Relaxed structures: InGaSe2Te

Hydrostatic pressure was applied to InGaSe2Te. The atoms and the lattice relaxed at each pressure.

InGaSe2Te (R3m), unstable to distortion according to a learned potential, relaxed in PBE+D3(BJ) (GPAW):
{"group": "R3m", "cell": {"a": 3.966, "c": 26.934}, "sites": [["Ga", "3a", 0, 0, 0.5958], ["In", "3a", 0, 0, 0.393], ["Se", "3a", 0, 0, 0.7783], ["Se", "3a", 0, 0, 0.9933], ["Te", "3a", 0, 0, 0.2105]]}

InGaSe2Te (R3m), at 1 GPa, relaxed in PBE+D3(BJ) (GPAW):
{"group": "R3m", "cell": {"a": 3.949, "c": 26.605}, "sites": [["Ga", "3a", 0, 0, 0.4045], ["In", "3a", 0, 0, 0.6067], ["Se", "3a", 0, 0, 0.0068], ["Se", "3a", 0, 0, 0.2206], ["Te", "3a", 0, 0, 0.7905]]}

InGaSe2Te (R3m), at 2 GPa, relaxed in PBE+D3(BJ) (GPAW):
{"group": "R3m", "cell": {"a": 3.931, "c": 26.349}, "sites": [["Ga", "3a", 0, 0, 0.5954], ["In", "3a", 0, 0, 0.3934], ["Se", "3a", 0, 0, 0.7803], ["Se", "3a", 0, 0, 0.9931], ["Te", "3a", 0, 0, 0.2087]]}

InGaSe2Te (R3m), at 3 GPa, relaxed in PBE+D3(BJ) (GPAW):
{"group": "R3m", "cell": {"a": 3.915, "c": 26.142}, "sites": [["Ga", "3a", 0, 0, 0.5954], ["In", "3a", 0, 0, 0.3935], ["Se", "3a", 0, 0, 0.7809], ["Se", "3a", 0, 0, 0.9929], ["Te", "3a", 0, 0, 0.2082]]}
